Relaxed structures: NaLa2RuO6

In NaLa2RuO6, one Ru atom in 4 was replaced by Rh or Re. All runs used one cell of 40 atoms, in which the atoms and the lattice relaxed.

NaLa2RuO6 (P21/c), spin-polarized, not the ground state, relaxed in r2SCAN+rVV10:
{"group": "P2_1/c", "cell": {"a": 5.584, "b": 5.895, "c": 9.708, "beta": 124.64}, "sites": [["La", "4e", 0.2325, 0.0633, 0.748], ["Na", "2a", 0, 0, 0], ["O", "4e", 0.1657, 0.1773, 0.4523], ["O", "4e", 0.2697, 0.721, 0.4414], ["O", "4e", 0.3712, 0.0383, 0.2681], ["Ru", "2d", 0.5, 0, 0.5]]}

NaLa2RuO6 (P21/c), spin-polarized, not the ground state, relaxed in r2SCANh:
{"group": "P2_1/c", "cell": {"a": 5.595, "b": 5.911, "c": 9.727, "beta": 124.63}, "sites": [["La", "4e", 0.2321, 0.0635, 0.7477], ["Na", "2a", 0, 0, 0], ["O", "4e", 0.167, 0.1758, 0.4521], ["O", "4e", 0.2697, 0.7227, 0.4399], ["O", "4e", 0.3743, 0.0405, 0.2698], ["Ru", "2d", 0.5, 0, 0.5]]}

Rh substituting for Ru in NaLa2RuO6 (P21/c), 1 in 4, spin-polarized, not the ground state, relaxed in r2SCAN (doubtful):
{"group": "P-1", "cell": {"a": 8.128, "b": 8.172, "c": 9.737, "alpha": 112.94, "beta": 112.77, "gamma": 93.27}, "sites": [["La", "2i", 0.0828, 0.1487, 0.7462], ["La", "2i", 0.1035, 0.6652, 0.7518], ["La", "2i", 0.3993, 0.8349, 0.2464], ["La", "2i", 0.4197, 0.3523, 0.2534], ["Na", "1a", 0, 0, 0], ["Na", "1e", 0.5, 0.5, 0], ["Na", "2i", 0.2494, 0.7484, 0.4981], ["O", "2i", 0.0063, 0.8315, 0.5487], ["O", "2i", 0.0404, 0.5831, 0.2305], ["O", "2i", 0.0793, 0.7551, 0.0485], ["O", "2i", 0.1657, 0.2055, 0.2676], ["O", "2i", 0.2227, 0.5015, 0.5567], ["O", "2i", 0.2506, 0.0238, 0.9421], ["O", "2i", 0.2543, 0.4756, 0.061], ["O", "2i", 0.2737, 0.9953, 0.4391], ["O", "2i", 0.3321, 0.2933, 0.73], ["O", "2i", 0.4189, 0.7412, 0.9499], ["O", "2i", 0.4541, 0.9138, 0.7653], ["O", "2i", 0.4958, 0.6704, 0.4532], ["Rh", "1d", 0.5, 0, 0], ["Ru", "1c", 0, 0.5, 0], ["Ru", "2i", 0.2493, 0.2487, 0.4982]]}

Rh substituting for Ru in NaLa2RuO6 (P21/c), 1 in 4, spin-polarized, not the ground state, relaxed in PBEsol (doubtful):
{"group": "P-1", "cell": {"a": 8.112, "b": 8.125, "c": 9.637, "alpha": 112.8, "beta": 112.59, "gamma": 93.92}, "sites": [["La", "2i", 0.0816, 0.1496, 0.7483], ["La", "2i", 0.1056, 0.6739, 0.7544], ["La", "2i", 0.4011, 0.8338, 0.2454], ["La", "2i", 0.4212, 0.349, 0.25], ["Na", "1a", 0, 0, 0], ["Na", "1e", 0.5, 0.5, 0], ["Na", "2i", 0.2476, 0.7463, 0.4957], ["O", "2i", 0.0053, 0.8333, 0.5493], ["O", "2i", 0.0343, 0.5799, 0.2292], ["O", "2i", 0.0815, 0.7566, 0.0509], ["O", "2i", 0.1681, 0.2102, 0.2689], ["O", "2i", 0.2242, 0.5021, 0.5617], ["O", "2i", 0.246, 0.0292, 0.9412], ["O", "2i", 0.2539, 0.4776, 0.0647], ["O", "2i", 0.2744, 0.9958, 0.4369], ["O", "2i", 0.3329, 0.2901, 0.7306], ["O", "2i", 0.4159, 0.7406, 0.9518], ["O", "2i", 0.4527, 0.9126, 0.7645], ["O", "2i", 0.4942, 0.6677, 0.4509], ["Rh", "1d", 0.5, 0, 0], ["Ru", "1c", 0, 0.5, 0], ["Ru", "2i", 0.2507, 0.2498, 0.4992]]}

Rh substituting for Ru in NaLa2RuO6 (P21/c), 1 in 4, spin-polarized, not the ground state, relaxed in r2SCAN+rVV10 (doubtful):
{"group": "P-1", "cell": {"a": 8.086, "b": 8.132, "c": 9.701, "alpha": 112.99, "beta": 112.8, "gamma": 93.15}, "sites": [["La", "2i", 0.0842, 0.1487, 0.7471], ["La", "2i", 0.104, 0.6649, 0.7516], ["La", "2i", 0.3996, 0.8359, 0.2469], ["La", "2i", 0.4193, 0.3519, 0.2526], ["Na", "1a", 0, 0, 0], ["Na", "1e", 0.5, 0.5, 0], ["Na", "2i", 0.2489, 0.7483, 0.4976], ["O", "2i", 0.0067, 0.8309, 0.5482], ["O", "2i", 0.0428, 0.5833, 0.2313], ["O", "2i", 0.0784, 0.7559, 0.0481], ["O", "2i", 0.1656, 0.2023, 0.2666], ["O", "2i", 0.2217, 0.5017, 0.5542], ["O", "2i", 0.2499, 0.0253, 0.9448], ["O", "2i", 0.2546, 0.4751, 0.0594], ["O", "2i", 0.2746, 0.9951, 0.4413], ["O", "2i", 0.3327, 0.2967, 0.7311], ["O", "2i", 0.4199, 0.7403, 0.9505], ["O", "2i", 0.4498, 0.9134, 0.7639], ["O", "2i", 0.4949, 0.6711, 0.4533], ["Rh", "1d", 0.5, 0, 0], ["Ru", "1c", 0, 0.5, 0], ["Ru", "2i", 0.2493, 0.2487, 0.4981]]}

Re substituting for Ru in NaLa2RuO6 (P21/c), 1 in 4, spin-polarized, not the ground state, relaxed in r2SCAN:
{"group": "P-1", "cell": {"a": 8.138, "b": 8.211, "c": 9.751, "alpha": 112.6, "beta": 113.43, "gamma": 93.41}, "sites": [["La", "2i", 0.0745, 0.1477, 0.7383], ["La", "2i", 0.0864, 0.6536, 0.7397], ["La", "2i", 0.3984, 0.8266, 0.2581], ["La", "2i", 0.4191, 0.3614, 0.2626], ["Na", "1a", 0, 0, 0], ["Na", "1e", 0.5, 0.5, 0], ["Na", "2i", 0.2549, 0.7562, 0.5086], ["O", "2i", 0.0107, 0.8344, 0.5479], ["O", "2i", 0.0522, 0.5874, 0.2343], ["O", "2i", 0.082, 0.753, 0.0462], ["O", "2i", 0.1675, 0.2062, 0.2662], ["O", "2i", 0.2192, 0.5064, 0.5566], ["O", "2i", 0.2532, 0.0163, 0.9333], ["O", "2i", 0.2553, 0.4747, 0.0613], ["O", "2i", 0.2775, 0.9932, 0.4417], ["O", "2i", 0.3307, 0.2946, 0.7329], ["O", "2i", 0.4238, 0.7502, 0.9465], ["O", "2i", 0.4679, 0.9256, 0.7784], ["O", "2i", 0.4908, 0.6682, 0.4541], ["Re", "1d", 0.5, 0, 0], ["Ru", "1c", 0, 0.5, 0], ["Ru", "2i", 0.2483, 0.249, 0.4995]]}

Re substituting for Ru in NaLa2RuO6 (P21/c), 1 in 4, spin-polarized, not the ground state, relaxed in PBEsol:
{"group": "P-1", "cell": {"a": 8.114, "b": 8.164, "c": 9.661, "alpha": 112.42, "beta": 113.1, "gamma": 94.11}, "sites": [["La", "2i", 0.0727, 0.1504, 0.7403], ["La", "2i", 0.0829, 0.6538, 0.7418], ["La", "2i", 0.3934, 0.8188, 0.2558], ["La", "2i", 0.4205, 0.3615, 0.2621], ["Na", "1a", 0, 0, 0], ["Na", "1e", 0.5, 0.5, 0], ["Na", "2i", 0.2566, 0.76, 0.5132], ["O", "2i", 0.0101, 0.8358, 0.5483], ["O", "2i", 0.0564, 0.5916, 0.2388], ["O", "2i", 0.0859, 0.7544, 0.0428], ["O", "2i", 0.1683, 0.2094, 0.2667], ["O", "2i", 0.2204, 0.5058, 0.5602], ["O", "2i", 0.2513, 0.014, 0.9275], ["O", "2i", 0.2565, 0.4714, 0.0617], ["O", "2i", 0.2771, 0.995, 0.4396], ["O", "2i", 0.3324, 0.2904, 0.7332], ["O", "2i", 0.4218, 0.7492, 0.9434], ["O", "2i", 0.4761, 0.9297, 0.7814], ["O", "2i", 0.4905, 0.6671, 0.4541], ["Re", "1d", 0.5, 0, 0], ["Ru", "1c", 0, 0.5, 0], ["Ru", "2i", 0.2484, 0.2489, 0.4999]]}

Re substituting for Ru in NaLa2RuO6 (P21/c), 1 in 4, spin-polarized, not the ground state, relaxed in r2SCAN+rVV10:
{"group": "P-1", "cell": {"a": 8.104, "b": 8.171, "c": 9.716, "alpha": 112.63, "beta": 113.46, "gamma": 93.29}, "sites": [["La", "2i", 0.0748, 0.1481, 0.7397], ["La", "2i", 0.0868, 0.6532, 0.7405], ["La", "2i", 0.3985, 0.827, 0.2579], ["La", "2i", 0.4173, 0.3613, 0.2615], ["Na", "1a", 0, 0, 0], ["Na", "1e", 0.5, 0.5, 0], ["Na", "2i", 0.255, 0.7562, 0.5087], ["O", "2i", 0.0115, 0.8337, 0.5482], ["O", "2i", 0.0565, 0.5878, 0.2359], ["O", "2i", 0.0815, 0.754, 0.0453], ["O", "2i", 0.1673, 0.2037, 0.2653], ["O", "2i", 0.2199, 0.5072, 0.5563], ["O", "2i", 0.2525, 0.0173, 0.9357], ["O", "2i", 0.2557, 0.4737, 0.0584], ["O", "2i", 0.2782, 0.9932, 0.4431], ["O", "2i", 0.3305, 0.2969, 0.734], ["O", "2i", 0.4246, 0.7501, 0.9481], ["O", "2i", 0.4644, 0.9246, 0.7773], ["O", "2i", 0.4904, 0.6688, 0.4541], ["Re", "1d", 0.5, 0, 0], ["Ru", "1c", 0, 0.5, 0], ["Ru", "2i", 0.2482, 0.2493, 0.4998]]}

Re substituting for Ru in NaLa2RuO6 (P21/c), 1 in 4, spin-polarized, not the ground state, relaxed in r2SCANh:
{"group": "P-1", "cell": {"a": 8.135, "b": 8.213, "c": 9.743, "alpha": 112.5, "beta": 113.69, "gamma": 93.48}, "sites": [["La", "2i", 0.0727, 0.1469, 0.7359], ["La", "2i", 0.0811, 0.6529, 0.7358], ["La", "2i", 0.3997, 0.8254, 0.2623], ["La", "2i", 0.4192, 0.3631, 0.2646], ["Na", "1a", 0, 0, 0], ["Na", "1e", 0.5, 0.5, 0], ["Na", "2i", 0.2549, 0.7569, 0.5097], ["O", "2i", 0.0112, 0.8351, 0.5474], ["O", "2i", 0.0526, 0.5867, 0.2333], ["O", "2i", 0.0816, 0.7512, 0.0458], ["O", "2i", 0.1692, 0.2061, 0.2664], ["O", "2i", 0.2197, 0.509, 0.5581], ["O", "2i", 0.2532, 0.0146, 0.9318], ["O", "2i", 0.2552, 0.476, 0.0621], ["O", "2i", 0.2794, 0.9924, 0.443], ["O", "2i", 0.3311, 0.2946, 0.7339], ["O", "2i", 0.426, 0.7552, 0.9475], ["O", "2i", 0.4686, 0.9286, 0.7826], ["O", "2i", 0.4889, 0.6669, 0.4543], ["Re", "1d", 0.5, 0, 0], ["Ru", "1c", 0, 0.5, 0], ["Ru", "2i", 0.2489, 0.2494, 0.5004]]}

Re substituting for Ru in NaLa2RuO6 (P21/c), 1 in 4, spin-polarized, not the ground state, relaxed in HSE06:
{"group": "P-1", "cell": {"a": 8.165, "b": 8.226, "c": 9.741, "alpha": 112.4, "beta": 113.56, "gamma": 93.86}, "sites": [["La", "2i", 0.0712, 0.1462, 0.734], ["La", "2i", 0.081, 0.6534, 0.7354], ["La", "2i", 0.3986, 0.8239, 0.263], ["La", "2i", 0.422, 0.3638, 0.2668], ["Na", "1a", 0, 0, 0], ["Na", "1e", 0.5, 0.5, 0], ["Na", "2i", 0.2547, 0.7579, 0.5105], ["O", "2i", 0.0104, 0.8363, 0.547], ["O", "2i", 0.0459, 0.5859, 0.2312], ["O", "2i", 0.0831, 0.7504, 0.0471], ["O", "2i", 0.1694, 0.2104, 0.2689], ["O", "2i", 0.2183, 0.5079, 0.559], ["O", "2i", 0.254, 0.0125, 0.9269], ["O", "2i", 0.2549, 0.4781, 0.0671], ["O", "2i", 0.2802, 0.9934, 0.4418], ["O", "2i", 0.3316, 0.2905, 0.7315], ["O", "2i", 0.4249, 0.7553, 0.9447], ["O", "2i", 0.4754, 0.9315, 0.7854], ["O", "2i", 0.4885, 0.6657, 0.4541], ["Re", "1d", 0.5, 0, 0], ["Ru", "1c", 0, 0.5, 0], ["Ru", "2i", 0.2492, 0.2493, 0.5004]]}
